Relaxed structures: ScRuFe2O6

In ScRuFe2O6, every Fe atom was replaced by Al or Ni. Each began in the structure of ScRuFe2O6, and the atoms and the lattice relaxed within its symmetry.

ScRuFe2O6 (R3), spin-polarized, relaxed in rSCAN (GPAW) (doubtful: the result may have an error that comes from the set-up or the analysis):
{"group": "R3", "cell": {"a": 5.108, "c": 14.089}, "sites": [["Fe", "3a", 0, 0, 0.2153], ["Fe", "3a", 0, 0, 0.7239], ["O", "9b", 0.0227, 0.6688, 0.7813], ["O", "9b", 0.0373, 0.361, 0.28], ["Ru", "3a", 0, 0, 0.5203], ["Sc", "3a", 0, 0, 0.0104]]}

ScRuAl2O6 (R3), spin-polarized, relaxed in PBE (VASP) (doubtful: the result may have an error that comes from the set-up or the analysis):
{"group": "R3", "cell": {"a": 5.074, "c": 13.532}, "sites": [["Al", "3a", 0, 0, 0.2108], ["Al", "3a", 0, 0, 0.7212], ["O", "9b", 0.0504, 0.7019, 0.7842], ["O", "9b", 0.0563, 0.3461, 0.2836], ["Ru", "3a", 0, 0, 0.5169], ["Sc", "3a", 0, 0, 0.0015]]}

ScRuNi2O6 (R3), spin-polarized, not the ground state, relaxed in rSCAN (GPAW) (doubtful):
{"group": "R3", "cell": {"a": 5.068, "c": 14.001}, "sites": [["Ni", "3a", 0, 0, 0.2828], ["Ni", "3a", 0, 0, 0.7856], ["O", "9b", 0.0056, 0.2992, 0.3866], ["O", "9b", 0.0207, 0.6814, 0.5496], ["Ru", "3a", 0, 0, 0.481], ["Sc", "3a", 0, 0, 0.9879]]}

ScRuNi2O6 (R3), spin-polarized, not the ground state, relaxed in PBEsol (SIESTA) (doubtful):
{"group": "R3", "cell": {"a": 5.023, "c": 13.855}, "sites": [["Ni", "3a", 0, 0, 0.2832], ["Ni", "3a", 0, 0, 0.7875], ["O", "9b", 0.0158, 0.6676, 0.55], ["O", "9b", 0.018, 0.3056, 0.3853], ["Ru", "3a", 0, 0, 0.4813], ["Sc", "3a", 0, 0, 0.9885]]}

ScRuNi2O6 (R3), held on the lattice of ScRuFe2O6, spin-polarized, relaxed in PBE (VASP) (doubtful: the result may have an error that comes from the set-up or the analysis):
{"group": "R3", "cell": {"a": 5.12, "c": 14.286}, "sites": [["Ni", "3a", 0, 0, 0.2115], ["Ni", "3a", 0, 0, 0.7193], ["O", "9b", 0.0089, 0.6532, 0.7838], ["O", "9b", 0.0403, 0.364, 0.2793], ["Ru", "3a", 0, 0, 0.521], ["Sc", "3a", 0, 0, 0.0128]]}

ScRuNi2O6 (R3), held on the lattice of ScRuFe2O6, spin-polarized, relaxed in PBEsol (SIESTA) (doubtful):
{"group": "R3", "cell": {"a": 5.067, "c": 14.045}, "sites": [["Ni", "3a", 0, 0, 0.2831], ["Ni", "3a", 0, 0, 0.7871], ["O", "9b", 0.0147, 0.3034, 0.3859], ["O", "9b", 0.0174, 0.6712, 0.5499], ["Ru", "3a", 0, 0, 0.4808], ["Sc", "3a", 0, 0, 0.9877]]}
